Crystal record: Hf2Zr6C3N5 (C2)

Hf2Zr6C3N5 was modelled from HfZr3N4 (I4/mmm; itself made from ZrN by substitution) by replacing 37.5% of the N by C in an ordered pattern.

The geometry is from PBE (Quantum ESPRESSO, 45 Ry cutoff) under symmetry constraints. Values from the machine-learned potential PET-MAD-S 1.6 follow a separate relaxation.

Computing times, on virtual CPUs of a shared server
Method | k-points | One run
PBE (Quantum ESPRESSO) | 6×6×5 | 2.5 min on 16 CPUs
PET-MAD-S 1.6 | n/a | under 1 s on 1 CPU
One run is the wall time to compute the 16-atom cell from scratch, at fixed geometry with those k-points, plus any analysis of its bands, orbitals and charges, which differs between methods.

The density of states is a broadened average over interpolated bands, and can be 20% or more from the value at the Fermi level itself. The formation energy's elemental references include diamond-cubic C.

Formation energy (eV/atom): PBE gives −1.505, PET-MAD-S 1.6 gives −1.696
Volume per atom (Å³): PBE gives 12.37, PET-MAD-S 1.6 gives 12.37
Bulk modulus (GPa): PET-MAD-S 1.6 gives 209
Density of states within 0.4 eV of E_F (states/eV per atom): PBE gives 0.26

It has no band gap in PBE, and the states at the Fermi level are mainly Zr d.

At 0 K, PET-MAD-S 1.6 finds no imaginary vibration at the zone centre. Its PBE energy of mixing from HfZr3N4 and HfZr3C4 in the I4/mmm structure is −54 meV/atom.

Monoclinic, C2 (No. 5), with a = 6.540 Å, b = 9.264 Å, c = 6.534 Å, β = 90.0°
N 2a (0, 0.247, 0), 2b (0, 0.747, 1/2), 2a (0, 0.754, 0), 4c (0.250, 0.000, 0.247)
C 2b (0, 0.252, 1/2), 4c (0.250, 0.500, 0.248)
Zr 2a (0, 0.502, 0), 2b (0, 0.002, 1/2), 4c (0.248, 0.253, 0.252), 4c (0.248, 0.247, 0.748)
Hf 2a (0, 0.999, 0), 2b (0, 0.498, 1/2)